Relaxed structures: Ca4Se3

Biaxial strain was applied to Ca4Se3 in the (11-20) plane. Positive strain is tensile. The atoms and the rest of the lattice relaxed, so that the only stress is the imposed one.

Ca4Se3 (R-3m), relaxed in r2SCAN (VASP):
{"group": "R-3m", "cell": {"a": 4.159, "c": 40.821}, "sites": [["Ca", "6c", 0, 0, 0.1271], ["Ca", "6c", 0, 0, 0.3755], ["Se", "3a", 0, 0, 0], ["Se", "6c", 0, 0, 0.2485]]}

Ca4Se3 (R-3m), +0.5% biaxial strain in the (11-20) plane, relaxed in r2SCAN (VASP):
{"group": "C2/m", "cell": {"a": 7.24, "b": 4.147, "c": 13.886, "beta": 100.01}, "sites": [["Ca", "4i", 0.125, 0.5, 0.8737], ["Ca", "4i", 0.1255, 0, 0.3809], ["Se", "2a", 0, 0, 0], ["Se", "4i", 0.2494, 0, 0.7458]]}

Ca4Se3 (R-3m), +0.5% biaxial strain in the (11-20) plane, relaxed in PBEsol (Quantum ESPRESSO):
{"group": "C2/m", "cell": {"a": 7.143, "b": 4.09, "c": 13.7, "beta": 100.01}, "sites": [["Ca", "4i", 0.1252, 0, 0.3807], ["Ca", "4i", 0.1252, 0.5, 0.874], ["Se", "2a", 0, 0, 0], ["Se", "4i", 0.2494, 0, 0.7453]]}

Ca4Se3 (R-3m), +1% biaxial strain in the (11-20) plane, relaxed in r2SCAN (VASP):
{"group": "C2/m", "cell": {"a": 7.276, "b": 4.136, "c": 13.956, "beta": 100.01}, "sites": [["Ca", "4i", 0.1238, 0, 0.3805], ["Ca", "4i", 0.1256, 0.5, 0.8738], ["Se", "2a", 0, 0, 0], ["Se", "4i", 0.2496, 0.5, 0.2539]]}

Ca4Se3 (R-3m), +1% biaxial strain in the (11-20) plane, relaxed in PBEsol (Quantum ESPRESSO):
{"group": "C2/m", "cell": {"a": 7.178, "b": 4.078, "c": 13.769, "beta": 100.01}, "sites": [["Ca", "4i", 0.1234, 0, 0.3802], ["Ca", "4i", 0.1258, 0.5, 0.8742], ["Se", "2a", 0, 0, 0], ["Se", "4i", 0.2496, 0.5, 0.2544]]}

Ca4Se3 (R-3m), +1.5% biaxial strain in the (11-20) plane, relaxed in r2SCAN (VASP):
{"group": "C2/m", "cell": {"a": 7.312, "b": 4.125, "c": 14.025, "beta": 100.01}, "sites": [["Ca", "4i", 0.1223, 0, 0.3801], ["Ca", "4i", 0.1261, 0.5, 0.874], ["Se", "2a", 0, 0, 0], ["Se", "4i", 0.2487, 0.5, 0.2536]]}

Ca4Se3 (R-3m), +1.5% biaxial strain in the (11-20) plane, relaxed in PBEsol (Quantum ESPRESSO):
{"group": "C2/m", "cell": {"a": 7.214, "b": 4.067, "c": 13.837, "beta": 100.01}, "sites": [["Ca", "4i", 0.1218, 0, 0.3798], ["Ca", "4i", 0.1263, 0.5, 0.8743], ["Se", "2a", 0, 0, 0], ["Se", "4i", 0.2486, 0.5, 0.2541]]}

Ca4Se3 (R-3m), +1.5% biaxial strain in the (11-20) plane, other dimensions held, relaxed in r2SCAN (VASP):
{"group": "C2/m", "cell": {"a": 7.312, "b": 4.159, "c": 14.025, "beta": 100.01}, "sites": [["Ca", "4i", 0.1237, 0, 0.3796], ["Ca", "4i", 0.1256, 0.5, 0.8742], ["Se", "2a", 0, 0, 0], ["Se", "4i", 0.2495, 0.5, 0.2532]]}

Ca4Se3 (R-3m), +1.5% biaxial strain in the (11-20) plane, other dimensions held, relaxed in PBEsol (Quantum ESPRESSO):
{"group": "C2/m", "cell": {"a": 7.214, "b": 4.103, "c": 13.837, "beta": 100.01}, "sites": [["Ca", "4i", 0.1235, 0, 0.3793], ["Ca", "4i", 0.1258, 0.5, 0.8746], ["Se", "2a", 0, 0, 0], ["Se", "4i", 0.2496, 0.5, 0.2538]]}
